Crystal record: ZrNbW (Imma)

This crystal was modelled from ZrVW (Imma) by replacing V by Nb.

How was it computed?
The geometry is from r2SCAN (VASP, 500 eV cutoff) under symmetry constraints. Values from PBEsol (GPAW) and the machine-learned potential PET-OMAD-S follow a separate relaxation.

Computing times, on virtual CPUs of a shared Intel Xeon server
Method | k-points | One run
r2SCAN (VASP) | 10×10×10 | not given
r2SCAN (GPAW) | 10×10×10 | 5.7 min on 8 CPUs
PBEsol (GPAW) | 10×10×10 | 2.4 min on 8 CPUs
LAK (VASP) | 10×10×10 | not given
PET-OMAD-S | n/a | under 1 s on 1 CPU
One run is the wall time to compute the 6-atom cell from scratch, at fixed geometry with those k-points, plus any analysis of its bands, orbitals and charges, which differs between methods.

The density of states is a broadened average over interpolated bands, and can be 20% or more from the value at the Fermi level itself.

Where are the atoms?
The crystal is orthorhombic (Imma). Its primitive cell in POSCAR format:
ZrNbW
1.0
3.8693 2.7624 2.7079
3.8693 -2.7624 -2.7079
-3.8693 2.7624 -2.7079
Nb Zr W
2 2 2
Direct
0 0.5 0.5
0.5 0.5 0
0.1264 0.8764 0.25
0.8736 0.1236 0.75
0.5 0 0
0.5 0.5 0.5

What is known of its stability?
At 0 K, PET-OMAD-S finds no imaginary vibration in a supercell of 48 atoms.

What does the calculation predict?
Method | Formation energy (eV/atom) | Volume per atom (Å³) | Bulk modulus (GPa) | Density of states at E_F (states/eV per atom)
r2SCAN | n/a | 19.30 | n/a | 1.05
PBEsol | −0.040 | 18.76 | n/a | 1.02
PET-OMAD-S | −0.027 | 18.84 | 165 | n/a

It has no band gap in r2SCAN, and the states at the Fermi level are mainly Zr d, Nb d and W d.